Relaxed structures: Sn2Te3

Sheets with different numbers of (0001) layers were taken from layered Sn2Te3, stacked as in the bulk. Each sheet stands free in vacuum, and its atoms and in-plane lattice relaxed.

Sn2Te3 (R-3m), relaxed in rVV10 (our DFT code):
{"group": "R-3m", "cell": {"a": 4.369, "c": 30.198}, "sites": [["Sn", "6c", 0, 0, 0.3998], ["Te", "3a", 0, 0, 0], ["Te", "6c", 0, 0, 0.2107]]}

Sn2Te3 (R-3m), relaxed in r2SCAN+rVV10+SOC (our DFT code):
{"group": "R-3m", "cell": {"a": 4.232, "c": 30.803}, "sites": [["Sn", "6c", 0, 0, 0.3971], ["Te", "3a", 0, 0, 0], ["Te", "6c", 0, 0, 0.2154]]}

Sn2Te3 (R-3m), relaxed in LDA (CP2K):
{"group": "R-3m", "cell": {"a": 4.214, "c": 29.519}, "sites": [["Sn", "6c", 0, 0, 0.3989], ["Te", "3a", 0, 0, 0], ["Te", "6c", 0, 0, 0.2117]]}

A sheet of Sn2Te3 (R-3m), 1 layer, relaxed in r2SCAN+rVV10 (our DFT code):
5
Lattice="4.1935 0 0 -2.0967 3.6317 0 0 0 20.4079" pbc="T T F"
Te 0 2.421 6.554
Sn 2.097 1.211 8.226
Te 0 0 10.204
Sn 0 2.421 12.182
Te 2.097 1.211 13.854

A sheet of Sn2Te3 (R-3m), 1 layer, relaxed in rVV10 (our DFT code):
5
Lattice="4.2798 0 0 -2.1399 3.7064 0 0 0 20.4079" pbc="T T F"
Te 0 2.471 6.452
Sn 2.14 1.235 8.161
Te 0 0 10.204
Sn 0 2.471 12.247
Te 2.14 1.235 13.956

A sheet of Sn2Te3 (R-3m), 1 layer, relaxed in r2SCAN+rVV10+SOC (our DFT code):
5
Lattice="4.197 0 0 -2.0985 3.6347 0 0 0 20.4079" pbc="T T F"
Te 0 2.423 6.548
Sn 2.098 1.212 8.222
Te 0 0 10.204
Sn 0 2.423 12.186
Te 2.098 1.212 13.86

A sheet of Sn2Te3 (R-3m), 1 layer, relaxed in LDA (CP2K):
5
Lattice="4.1477 0 0 -2.0738 3.592 0 0 0 20.4079" pbc="T T F"
Te 0 2.395 6.585
Sn 2.074 1.197 8.246
Te 0 0 10.204
Sn 0 2.395 12.162
Te 2.074 1.197 13.823

A sheet of Sn2Te3 (R-3m), 2 layers, relaxed in r2SCAN+rVV10 (our DFT code):
10
Lattice="4.199 0 0 -2.0995 3.6364 0 0 0 30.471" pbc="T T F"
Te 0 2.424 6.361
Sn 2.099 1.212 8.028
Te 0 0 10.02
Sn 0 2.424 11.991
Te 2.099 1.212 13.67
Te 0 0 16.801
Sn 0 2.424 18.48
Te 2.099 1.212 20.451
Sn 0 0 22.443
Te 0 2.424 24.11

A sheet of Sn2Te3 (R-3m), 2 layers, relaxed in rVV10 (our DFT code):
10
Lattice="4.3046 0 0 -2.1523 3.7279 0 0 0 30.471" pbc="T T F"
Te 0 2.485 6.323
Sn 2.152 1.243 8.01
Te 0 0 10.118
Sn 0 2.485 12.103
Te 2.152 1.243 13.835
Te 0 0 16.636
Sn 0 2.485 18.368
Te 2.152 1.243 20.353
Sn 0 0 22.461
Te 0 2.485 24.148

A sheet of Sn2Te3 (R-3m), 2 layers, relaxed in r2SCAN+rVV10+SOC (our DFT code):
10
Lattice="4.2043 0 0 -2.1021 3.641 0 0 0 30.471" pbc="T T F"
Te 0 2.427 6.357
Sn 2.102 1.214 8.025
Te 0 0 10.019
Sn 0 2.427 11.991
Te 2.102 1.214 13.672
Te 0 0 16.799
Sn 0 2.427 18.48
Te 2.102 1.214 20.452
Sn 0 0 22.446
Te 0 2.427 24.115

A sheet of Sn2Te3 (R-3m), 2 layers, relaxed in LDA (CP2K):
10
Lattice="4.1682 0 0 -2.0841 3.6097 0 0 0 30.471" pbc="T T F"
Te 0 2.406 6.599
Sn 2.084 1.203 8.247
Te 0 0 10.215
Sn 0 2.406 12.158
Te 2.084 1.203 13.832
Te 0 0 16.639
Sn 0 2.406 18.313
Te 2.084 1.203 20.256
Sn 0 0 22.224
Te 0 2.406 23.872

A sheet of Sn2Te3 (R-3m), 3 layers, relaxed in r2SCAN+rVV10 (our DFT code):
15
Lattice="4.2038 0 0 -2.1019 3.6406 0 0 0 40.5342" pbc="T T F"
Te 0 2.427 6.204
Sn 2.102 1.214 7.868
Te 0 0 9.861
Sn 0 2.427 11.828
Te 2.102 1.214 13.506
Te 0 0 16.611
Sn 0 2.427 18.284
Te 2.102 1.214 20.267
Sn 0 0 22.251
Te 0 2.427 23.924
Te 2.102 1.214 27.028
Sn 0 0 28.706
Te 0 2.427 30.673
Sn 2.102 1.214 32.666
Te 0 0 34.33

A sheet of Sn2Te3 (R-3m), 3 layers, relaxed in rVV10 (our DFT code):
15
Lattice="4.3181 0 0 -2.1591 3.7396 0 0 0 40.5342" pbc="T T F"
Te 0 2.493 6.259
Sn 2.159 1.247 7.942
Te 0 0 10.024
Sn 0 2.493 12.012
Te 2.159 1.247 13.738
Te 0 0 16.519
Sn 0 2.493 18.233
Te 2.159 1.247 20.267
Sn 0 0 22.301
Te 0 2.493 24.015
Te 2.159 1.247 26.796
Sn 0 0 28.522
Te 0 2.493 30.51
Sn 2.159 1.247 32.592
Te 0 0 34.276

A sheet of Sn2Te3 (R-3m), 3 layers, relaxed in r2SCAN+rVV10+SOC (our DFT code):
15
Lattice="4.2101 0 0 -2.105 3.646 0 0 0 40.5342" pbc="T T F"
Te 0 2.431 6.203
Sn 2.105 1.215 7.869
Te 0 0 9.861
Sn 0 2.431 11.83
Te 2.105 1.215 13.509
Te 0 0 16.61
Sn 0 2.431 18.284
Te 2.105 1.215 20.267
Sn 0 0 22.25
Te 0 2.431 23.924
Te 2.105 1.215 27.025
Sn 0 0 28.704
Te 0 2.431 30.673
Sn 2.105 1.215 32.665
Te 0 0 34.331

A sheet of Sn2Te3 (R-3m), 3 layers, relaxed in LDA (CP2K):
15
Lattice="4.1787 0 0 -2.0894 3.6189 0 0 0 40.5342" pbc="T T F"
Te 0 2.413 6.662
Sn 2.089 1.206 8.306
Te 0 0 10.268
Sn 0 2.413 12.206
Te 2.089 1.206 13.878
Te 0 0 16.649
Sn 0 2.413 18.315
Te 2.089 1.206 20.267
Sn 0 0 22.22
Te 0 2.413 23.885
Te 2.089 1.206 26.656
Sn 0 0 28.328
Te 0 2.413 30.266
Sn 2.089 1.206 32.229
Te 0 0 33.872
